Relaxed structures: ZrTiO4

In ZrTiO4, a fraction x of the Ti atoms was replaced by Hf. Every composition used one cell of 12 atoms with 2 of these sites, and the atoms and the lattice relaxed.

Zr2HfTiO8 (P1), relaxed in r2SCAN (VASP):
12
Lattice="5.0829 0.0796 0.0633 0.0784 5.0705 0.0519 -0.7971 0.0444 5.2831" pbc="T T T"
O 2.739 5.02 0.375
O 4.801 2.873 0.759
Ti 1.138 4.001 1.082
Zr 3.429 1.525 1.571
O 0.11 0.222 1.931
O 1.93 2.787 2.459
O 2.488 0.257 3.02
O 4.327 2.342 3.36
Hf 0.832 1.123 3.819
Zr 3.104 3.704 4.227
O -0.312 4.797 4.643
O 1.597 2.515 5.145

Zr2HfTiO8 (P1), relaxed in LDA (VASP):
12
Lattice="5.0009 0.0177 -0.0043 0.0148 5.0881 0.019 -0.8526 0.0229 5.1115" pbc="T T T"
O 2.71 0.013 0.126
O 4.621 3.012 0.845
Ti 1.154 4.085 1.07
Zr 3.344 1.52 1.47
O 0.093 0.37 1.734
O 1.787 2.667 2.412
O 2.342 5.099 2.665
O 4.071 2.088 3.379
Hf 0.812 1.08 3.632
Zr 2.945 3.644 4.047
O -0.32 4.662 4.37
O 1.418 2.531 5.007

Zr2HfTiO8 (P1), relaxed in PBEsol (SIESTA):
12
Lattice="5.0508 0.03 0.0094 0.0274 5.1146 0.0324 -0.8473 0.0342 5.1899" pbc="T T T"
O 2.741 5.108 0.205
O 4.701 2.987 0.826
Ti 1.146 4.101 1.096
Zr 3.382 1.534 1.5
O 0.082 0.326 1.804
O 1.829 2.707 2.439
O 2.374 0.066 2.746
O 4.159 2.172 3.389
Hf 0.825 1.099 3.709
Zr 3.003 3.683 4.118
O -0.334 4.742 4.484
O 1.476 2.547 5.074

ZrHfO4 (Pc), relaxed in r2SCAN (VASP):
{"group": "Pc", "cell": {"a": 5.125, "b": 5.193, "c": 5.3, "beta": 99.41}, "sites": [["Hf", "2a", 0.2769, 0.2079, 0.7076], ["O", "2a", 0.0717, 0.0811, 0.3465], ["O", "2a", 0.4459, 0.4926, 0.9774], ["O", "2a", 0.5486, 0.0076, 0.0204], ["O", "2a", 0.9323, 0.4138, 0.6583], ["Zr", "2a", 0.7245, 0.2914, 0.2898]]}
